Computed properties of LaGeTaO6 (P42nm)

This crystal was built from ScGeTaO6 (P42nm) by replacing Sc by La.

r2SCAN: meta-GGA DFT (VASP), gave the structure
HSE06: hybrid DFT (VASP), at the r2SCAN geometry
PBEsol: plane-wave DFT (VASP), relaxed for itself
SevenNet-0: machine-learned potential, relaxed for itself

Computing times, on virtual CPUs of a shared AMD EPYC server
Method | k-points | One run
r2SCAN (VASP) | 5×5×2 | 6.2 min on 1 CPU
PBEsol (VASP) | 5×5×2 | 4.8 min on 1 CPU
OFR2 (VASP) | 5×5×2 | 5.1 min on 2 CPUs
revPBE0 (VASP) | 3×3×1 | 15 min on 2 CPUs
HSE06 (VASP) | 3×3×1 | 15 min on 2 CPUs
SevenNet-0 | n/a | under 1 s on 1 CPU
One run is the wall time to compute the 18-atom cell from scratch, at fixed geometry with those k-points, plus any analysis of its bands, orbitals and charges, which differs between methods.

Property | Method and value
Band gap (eV) | r2SCAN gives 3.17, HSE06 gives 4.30, PBEsol gives 2.65
Formation energy (eV/atom) | r2SCAN gives −2.778, PBEsol gives −2.622, SevenNet-0 gives −2.571
Volume per atom (Å³) | r2SCAN gives 12.62, PBEsol gives 12.56, SevenNet-0 gives 12.91
Bulk modulus (GPa) | SevenNet-0 gives 160
Harmonic-mean electron mass (m_e) | r2SCAN gives 1.404
Harmonic-mean hole mass (m_e) | r2SCAN gives 4.23, PBEsol gives 4.52
Long-wavelength refractive index | PBEsol gives 2.22
Highest TO phonon at Γ (cm⁻¹) | PBEsol gives 799, SevenNet-0 gives 760

In r2SCAN the valence edge is mainly O p. mBJ in the program VASP has no result, as it failed a test of convergence.

At 0 K, r2SCAN finds a vibration that is very soft or unstable.

Tetragonal, P42nm (No. 102), with a = 4.861 Å, c = 9.609 Å
O 4c (0.166, 0.166, 0.489), 4c (0.212, 0.212, 0.196), 4c (0.220, 0.220, 0.799)
La 2a (0, 0, 0.003)
Ge 2a (0, 0, 0.330)
Ta 2a (0, 0, 0.668)

La has 6 O at 2.30 to 2.48 Å; Ta has 6 O at 1.97 to 2.06 Å; Ge has 6 O at 1.91 to 1.95 Å.